Relaxed structures: CsSbF6

In CsSbF6, every Sb atom was replaced by As or Bi. Each began in the structure of CsSbF6, and the atoms and the lattice relaxed within its symmetry.

CsSbF6 (R-3), relaxed in LDA (VASP):
{"group": "R-3", "cell": {"a": 7.568, "c": 7.738}, "sites": [["Cs", "3b", 0, 0, 0.5], ["F", "18f", 0.0464, 0.222, 0.1446], ["Sb", "3a", 0, 0, 0]]}

CsSbF6 (R-3), relaxed in r2SCAN (GPAW):
{"group": "R-3", "cell": {"a": 7.895, "c": 8.165}, "sites": [["Cs", "3b", 0, 0, 0.5], ["F", "18f", 0.0552, 0.2155, 0.1352], ["Sb", "3a", 0, 0, 0]]}

CsSbF6 (R-3), relaxed in RPBE (SIESTA):
{"group": "R-3", "cell": {"a": 8.414, "c": 8.679}, "sites": [["Cs", "3b", 0, 0, 0.5], ["F", "18f", 0.0623, 0.2126, 0.1332], ["Sb", "3a", 0, 0, 0]]}

CsAsF6 (R-3), relaxed in LDA (VASP):
{"group": "R-3", "cell": {"a": 7.415, "c": 7.594}, "sites": [["As", "3a", 0, 0, 0], ["Cs", "3b", 0, 0, 0.5], ["F", "18f", 0.0474, 0.2112, 0.1342]]}

CsAsF6 (R-3), relaxed in r2SCAN (GPAW):
{"group": "R-3", "cell": {"a": 7.716, "c": 7.891}, "sites": [["As", "3a", 0, 0, 0], ["Cs", "3b", 0, 0, 0.5], ["F", "18f", 0.0524, 0.2054, 0.1291]]}

CsAsF6 (R-3), relaxed in RPBE (SIESTA):
{"group": "R-3", "cell": {"a": 8.261, "c": 8.415}, "sites": [["As", "3a", 0, 0, 0], ["Cs", "3b", 0, 0, 0.5], ["F", "18f", 0.0633, 0.202, 0.1258]]}

CsBiF6 (R-3), relaxed in LDA (VASP):
{"group": "R-3", "cell": {"a": 7.649, "c": 7.81}, "sites": [["Bi", "3a", 0, 0, 0], ["Cs", "3b", 0, 0, 0.5], ["F", "18f", 0.0449, 0.2295, 0.1535]]}

CsBiF6 (R-3), relaxed in r2SCAN (GPAW):
{"group": "R-3", "cell": {"a": 7.975, "c": 8.143}, "sites": [["Bi", "3a", 0, 0, 0], ["Cs", "3b", 0, 0, 0.5], ["F", "18f", 0.0537, 0.2236, 0.1459]]}

CsBiF6 (R-3), relaxed in RPBE (SIESTA):
{"group": "R-3", "cell": {"a": 8.54, "c": 8.765}, "sites": [["Bi", "3a", 0, 0, 0], ["Cs", "3b", 0, 0, 0.5], ["F", "18f", 0.0607, 0.22, 0.1418]]}

CsAsF6 (R-3), held on the lattice of CsSbF6, relaxed in LDA (VASP):
{"group": "R-3", "cell": {"a": 7.568, "c": 7.739}, "sites": [["As", "3a", 0, 0, 0], ["Cs", "3b", 0, 0, 0.5], ["F", "18f", 0.0562, 0.2098, 0.1319]]}

CsAsF6 (R-3), held on the lattice of CsSbF6, relaxed in r2SCAN (GPAW):
{"group": "R-3", "cell": {"a": 7.889, "c": 8.149}, "sites": [["As", "3a", 0, 0, 0], ["Cs", "3b", 0, 0, 0.5], ["F", "18f", 0.0688, 0.2052, 0.1248]]}

CsAsF6 (R-3), held on the lattice of CsSbF6, relaxed in RPBE (SIESTA):
{"group": "R-3", "cell": {"a": 8.432, "c": 8.671}, "sites": [["As", "3a", 0, 0, 0], ["Cs", "3b", 0, 0, 0.5], ["F", "18f", 0.0691, 0.1996, 0.1222]]}
